Relaxed structures: Rh3Co7

The amount of Ru in Rh3Co7 was varied, by putting it in place of one Co atom (site 2 of 4) in cells of 30 and 10 atoms. In each cell the atoms and the lattice relaxed.

Rh3Co7 (P-6m2), spin-polarized, relaxed in r2SCAN:
{"group": "P-6m2", "cell": {"a": 2.59, "c": 20.446}, "sites": [["Co", "1a", 0, 0, 0], ["Co", "2g", 0, 0, 0.3961], ["Co", "2h", "1/3", "2/3", 0.0953], ["Co", "2h", "1/3", "2/3", 0.3026], ["Rh", "1d", "1/3", "2/3", 0.5], ["Rh", "2g", 0, 0, 0.1983]]}

Ru substituting for Co (site 2 of 4) in Rh3Co7 (P-6m2), 4.76% Ru, spin-polarized, relaxed in r2SCAN:
{"group": "P-62m", "cell": {"a": 4.494, "c": 20.562}, "sites": [["Co", "2c", "1/3", "2/3", 0], ["Co", "2e", 0, 0, 0.397], ["Co", "4h", "1/3", "2/3", 0.3966], ["Co", "6i", 0, 0.3308, 0.3041], ["Co", "6i", 0, 0.3428, 0.0979], ["Rh", "2e", 0, 0, 0.1985], ["Rh", "3g", 0, 0.3337, 0.5], ["Rh", "4h", "1/3", "2/3", 0.2015], ["Ru", "1a", 0, 0, 0]]}

Ru substituting for Co (site 2 of 4) in Rh3Co7 (P-6m2), 4.76% Ru, spin-polarized, relaxed in PBEsol:
{"group": "P-62m", "cell": {"a": 4.458, "c": 20.326}, "sites": [["Co", "2c", "1/3", "2/3", 0], ["Co", "2e", 0, 0, 0.3965], ["Co", "4h", "1/3", "2/3", 0.3964], ["Co", "6i", 0, 0.3326, 0.3028], ["Co", "6i", 0, 0.3386, 0.0963], ["Rh", "2e", 0, 0, 0.1985], ["Rh", "3g", 0, 0.3334, 0.5], ["Rh", "4h", "1/3", "2/3", 0.1995], ["Ru", "1a", 0, 0, 0]]}

Ru substituting for Co (site 2 of 4) in Rh3Co7 (P-6m2), 14.3% Ru, spin-polarized, relaxed in r2SCAN:
10
Lattice="2.6124 0 0 -1.3062 2.2624 0 0 0 20.6389" pbc="T T T"
Ru 0 0 0
Co 0 1.508 2.098
Rh 0 0 4.185
Co 0 1.508 6.308
Co 0 0 8.207
Rh 0 1.508 10.319
Co 0 0 12.432
Co 0 1.508 14.331
Rh 0 0 16.454
Co 0 1.508 18.541

Ru substituting for Co (site 2 of 4) in Rh3Co7 (P-6m2), 14.3% Ru, spin-polarized, relaxed in PBEsol:
10
Lattice="2.5953 0 0 -1.2976 2.2476 0 0 0 20.308" pbc="T T T"
Ru 0 0 0
Co 0 1.498 2.003
Rh 0 0 4.076
Co 0 1.498 6.165
Co 0 0 8.061
Rh 0 1.498 10.154
Co 0 0 12.247
Co 0 1.498 14.143
Rh 0 0 16.232
Co 0 1.498 18.305

Ru substituting for Co (site 2 of 4) in Rh3Co7 (P-6m2), 14.3% Ru, spin-polarized, relaxed in HSE03:
10
Lattice="2.7071 0 0 -1.3536 2.3445 0 0 0 20.5812" pbc="T T T"
Ru 0 0 0
Co 0 1.563 2.068
Rh 0 0 4.175
Co 0 1.563 6.269
Co 0 0 8.19
Rh 0 1.563 10.291
Co 0 0 12.391
Co 0 1.563 14.312
Rh 0 0 16.406
Co 0 1.563 18.513

Ru substituting for Co (site 2 of 4) in Rh3Co7 (P-6m2), 14.3% Ru, spin-polarized, relaxed in HSE06:
10
Lattice="2.7105 0 0 -1.3552 2.3473 0 0 0 20.5464" pbc="T T T"
Ru 0 0 0
Co 0 1.565 2.062
Rh 0 0 4.167
Co 0 1.565 6.256
Co 0 0 8.177
Rh 0 1.565 10.273
Co 0 0 12.369
Co 0 1.565 14.29
Rh 0 0 16.38
Co 0 1.565 18.485
